Relaxed structures: FeCo4Pd3

In FeCo4Pd3, a fraction x of the Pd atoms was replaced by Ni. Every composition used one cell of 16 atoms with 6 of these sites, and the atoms and the lattice relaxed.

FeCo4Pd3 (Pm), spin-polarized, relaxed in r2SCAN (VASP):
{"group": "Pm", "cell": {"a": 4.532, "b": 2.669, "c": 8.613, "beta": 100.74}, "sites": [["Co", "1a", 0.7749, 0, 0.2625], ["Co", "1b", 0.2298, 0.5, 0.254], ["Co", "1b", 0.7751, 0.5, 0.7443], ["Co", "1b", 0.9794, 0.5, 0.4932], ["Fe", "1a", 0.2424, 0, 0.7443], ["Pd", "1a", 0.0044, 0, 0.9996], ["Pd", "1a", 0.4877, 0, 0.4999], ["Pd", "1b", 0.5064, 0.5, 0.0022]]}

FeCo4Pd3 (Pm), spin-polarized, relaxed in PBEsol (VASP):
{"group": "Pm", "cell": {"a": 4.495, "b": 2.62, "c": 8.511, "beta": 100.63}, "sites": [["Co", "1a", 0.7723, 0, 0.2612], ["Co", "1b", 0.2369, 0.5, 0.2543], ["Co", "1b", 0.7605, 0.5, 0.745], ["Co", "1b", 0.9944, 0.5, 0.4967], ["Fe", "1a", 0.2381, 0, 0.7419], ["Pd", "1a", 0.4996, 0, 0.499], ["Pd", "1a", 0.9982, 0, 0.9999], ["Pd", "1b", 0.5, 0.5, 0.002]]}

FeCo4NiPd2 (Cm), spin-polarized, relaxed in PBEsol (VASP):
{"group": "Cm", "cell": {"a": 8.84, "b": 5.113, "c": 8.791, "beta": 109.35}, "sites": [["Co", "2a", 0.2463, 0.5, 0.2606], ["Co", "2a", 0.2492, 0, 0.2617], ["Co", "4b", 0.0066, 0.2511, 0.255], ["Co", "4b", 0.2514, 0.2492, 0.4968], ["Co", "4b", 0.4936, 0.2496, 0.7446], ["Fe", "2a", 0.2481, 0.5, 0.74], ["Fe", "2a", 0.2515, 0, 0.7423], ["Ni", "2a", 0.0007, 0, 0.0003], ["Ni", "2a", 0.4993, 0, 0.4993], ["Pd", "2a", 0.0002, 0, 0.4995], ["Pd", "2a", 0.0006, 0.5, 0.0002], ["Pd", "4b", 0.2505, 0.25, 0.0015]]}

FeCo4Ni2Pd (Pm), spin-polarized, relaxed in PBEsol (VASP):
{"group": "Pm", "cell": {"a": 4.301, "b": 2.524, "c": 8.318, "beta": 100.53}, "sites": [["Co", "1a", 0.7616, 0, 0.2616], ["Co", "1b", 0.2451, 0.5, 0.2556], ["Co", "1b", 0.7554, 0.5, 0.7439], ["Co", "1b", 0.9942, 0.5, 0.4971], ["Fe", "1a", 0.2434, 0, 0.7404], ["Ni", "1a", 0.4998, 0, 0.4997], ["Ni", "1a", 0.9995, 0, 0.0005], ["Pd", "1b", 0.501, 0.5, 0.0012]]}

Fe2Co8Ni5Pd (Cm), spin-polarized, relaxed in PBEsol (VASP):
{"group": "Cm", "cell": {"a": 8.562, "b": 4.953, "c": 8.608, "beta": 109.25}, "sites": [["Co", "2a", 0.001, 0, 0.4968], ["Co", "2a", 0.0013, 0.5, 0.4976], ["Co", "2a", 0.2446, 0.5, 0.7446], ["Co", "2a", 0.2486, 0, 0.7482], ["Co", "2a", 0.2502, 0.5, 0.2504], ["Co", "2a", 0.255, 0, 0.2553], ["Co", "4b", 0.4999, 0.2462, 0.2573], ["Fe", "4b", 0.4991, 0.2474, 0.7447], ["Ni", "2a", 0.4999, 0, 0.0008], ["Ni", "4b", 0.25, 0.25, 0.4998], ["Ni", "4b", 0.2506, 0.2498, 0.0005], ["Pd", "2a", 0.0002, 0, 0.0016]]}

FeCo4Ni3 (Pm), spin-polarized, relaxed in r2SCAN (VASP):
{"group": "Pm", "cell": {"a": 4.272, "b": 2.481, "c": 8.267, "beta": 100.03}, "sites": [["Co", "1a", 0.7507, 0, 0.2517], ["Co", "1b", 0.2486, 0.5, 0.2508], ["Co", "1b", 0.7542, 0.5, 0.7495], ["Co", "1b", 0.9891, 0.5, 0.4943], ["Fe", "1a", 0.2531, 0, 0.7505], ["Ni", "1a", 0.0032, 0, 0.0007], ["Ni", "1a", 0.495, 0, 0.5006], ["Ni", "1b", 0.5062, 0.5, 0.0018]]}

FeCo4Ni3 (Pm), spin-polarized, relaxed in PBEsol (VASP):
{"group": "Pm", "cell": {"a": 4.24, "b": 2.45, "c": 8.176, "beta": 100.02}, "sites": [["Co", "1a", 0.7522, 0, 0.2521], ["Co", "1b", 0.2493, 0.5, 0.25], ["Co", "1b", 0.7522, 0.5, 0.749], ["Co", "1b", 0.9958, 0.5, 0.4973], ["Fe", "1a", 0.2511, 0, 0.7498], ["Ni", "1a", 0.4998, 0, 0.4999], ["Ni", "1a", 0.9987, 0, 0.0005], ["Ni", "1b", 0.5009, 0.5, 0.0012]]}
